Relaxed structures: CdS

In CdS, one Cd atom in 16 was replaced by Mn, Zn or Au. All runs used one cell of 32 atoms, in which the atoms and the lattice relaxed.

Mn substituting for Cd in CdS (Fm-3m), 1 in 16, spin-polarized, relaxed in r2SCAN (VASP):
{"group": "Im-3m", "cell": {"a": 10.897}, "sites": [["Cd", "6b", 0, 0, 0.5], ["Cd", "24h", 0, 0.2493, 0.2493], ["Mn", "2a", 0, 0, 0], ["S", "8c", 0.25, 0.25, 0.25], ["S", "12d", 0, 0.25, 0.5], ["S", "12e", 0, 0, 0.244]]}

Mn substituting for Cd in CdS (Fm-3m), 1 in 16, spin-polarized, relaxed in PBEsol (VASP):
{"group": "Im-3m", "cell": {"a": 10.779}, "sites": [["Cd", "6b", 0, 0, 0.5], ["Cd", "24h", 0, 0.2493, 0.2493], ["Mn", "2a", 0, 0, 0], ["S", "8c", 0.25, 0.25, 0.25], ["S", "12d", 0, 0.25, 0.5], ["S", "12e", 0, 0, 0.2403]]}

Zn substituting for Cd in CdS (Fm-3m), 1 in 16, relaxed in r2SCAN (VASP):
{"group": "Fmm2", "cell": {"a": 10.857, "b": 15.448, "c": 15.467}, "sites": [["Cd", "4a", 0, 0, 0.1293], ["Cd", "4a", 0, 0, 0.6278], ["Cd", "4a", 0, 0, 0.8762], ["Cd", "8c", 0, 0.2484, 0.3752], ["Cd", "8c", 0, 0.2496, 0.1267], ["Cd", "16e", 0.2473, 0.1244, 0.2515], ["Cd", "16e", 0.2495, 0.1249, 0.0007], ["S", "8b", 0.25, 0.25, 0.1244], ["S", "8b", 0.25, 0.25, 0.3754], ["S", "8c", 0, 0.121, 0.7545], ["S", "8c", 0, 0.1217, 0.9966], ["S", "8c", 0, 0.1252, 0.5018], ["S", "8c", 0, 0.1297, 0.2464], ["S", "8d", 0.2194, 0, 0.376], ["S", "8d", 0.2499, 0, 0.6258], ["Zn", "4a", 0, 0, 0.3975]]}

Au substituting for Cd in CdS (Fm-3m), 1 in 16, spin-polarized, relaxed in r2SCAN (VASP):
{"group": "I4/mmm", "cell": {"a": 10.873, "c": 11.064}, "sites": [["Au", "2b", 0, 0, 0.5], ["Cd", "2a", 0, 0, 0], ["Cd", "4c", 0, 0.5, 0], ["Cd", "8h", 0.2495, 0.2495, 0], ["Cd", "16n", 0, 0.2488, 0.2505], ["S", "4d", 0, 0.5, 0.25], ["S", "4e", 0, 0, 0.2247], ["S", "8f", 0.25, 0.25, 0.25], ["S", "8i", 0, 0.2635, 0], ["S", "8j", 0, 0.2298, 0.5]]}

Au substituting for Cd in CdS (Fm-3m), 1 in 16, spin-polarized, relaxed in PBEsol (VASP):
{"group": "I4/mmm", "cell": {"a": 10.775, "c": 10.921}, "sites": [["Au", "2b", 0, 0, 0.5], ["Cd", "2a", 0, 0, 0], ["Cd", "4c", 0, 0.5, 0], ["Cd", "8h", 0.2493, 0.2493, 0], ["Cd", "16n", 0, 0.249, 0.2508], ["S", "4d", 0, 0.5, 0.25], ["S", "4e", 0, 0, 0.2264], ["S", "8f", 0.25, 0.25, 0.25], ["S", "8i", 0, 0.263, 0], ["S", "8j", 0, 0.2293, 0.5]]}
